Crystal record: TaMo5CN5 (P3m1)

This crystal was derived from WMo5CN5 (P3m1; itself made from MoN by substitution) by replacing W by Ta.

We optimised the atoms and lattice with plane-wave PBEsol in our DFT code, keeping the symmetry. For comparison we relaxed it with the machine-learned potential PET-OMat-S.

Computing times, on virtual CPUs of a shared Intel Xeon (Granite Rapids) server
Method | k-points | One run
PBEsol (our DFT code) | 12×12×2 | 78 s on 1 CPU
r2SCAN (our DFT code) | 12×12×2 | 43 s on 1 CPU
PET-OMat-S | n/a | under 1 s on 1 CPU
One run is the wall time to compute the 12-atom cell from scratch, at fixed geometry with those k-points, plus any analysis of its bands, orbitals and charges, which differs between methods.

A machine-learned potential finds that this structure, once disturbed, distorts and gains at least 6 meV per atom. The density of states is a broadened average over interpolated bands, and can be 20% or more from the value at the Fermi level itself. The formation energy's elemental references include diamond-cubic C.

{"space_group": "P3m1 (No. 156)", "abc_angstrom": [2.854, 2.854, 17.017], "angles": [90, 90, 120], "sites": [["C", "1b", 0.3333, 0.6667, 0.2482], ["N", "1c", 0.6667, 0.3333, 0.0812], ["N", "1c", 0.6667, 0.3333, 0.4165], ["N", "1b", 0.3333, 0.6667, 0.5857], ["N", "1c", 0.6667, 0.3333, 0.7517], ["N", "1b", 0.3333, 0.6667, 0.9166], ["Mo", "1a", 0, 0, 0.9994], ["Mo", "1a", 0, 0, 0.1657], ["Mo", "1a", 0, 0, 0.3303], ["Mo", "1a", 0, 0, 0.6698], ["Mo", "1a", 0, 0, 0.8344], ["Ta", "1a", 0, 0, 0.5004]]}

At 0 K, PET-OMat-S finds it unstable, with imaginary vibration in a supercell of 48 atoms (down to 123i cm⁻¹).

Property | PBEsol | PET-OMat-S
Formation energy (eV/atom) | −0.605 | −0.487
Volume per atom (Å³) | 10.00 | 10.28
Bulk modulus (GPa) | n/a | 336
Density of states within 0.4 eV of E_F (states/eV per atom) | 0.40 | n/a

It has no band gap in PBEsol, and the states at the Fermi level are mainly Mo d. Local-orbital PBEsol in the program SIESTA disagrees on the formation energy, giving −0.811 eV/atom.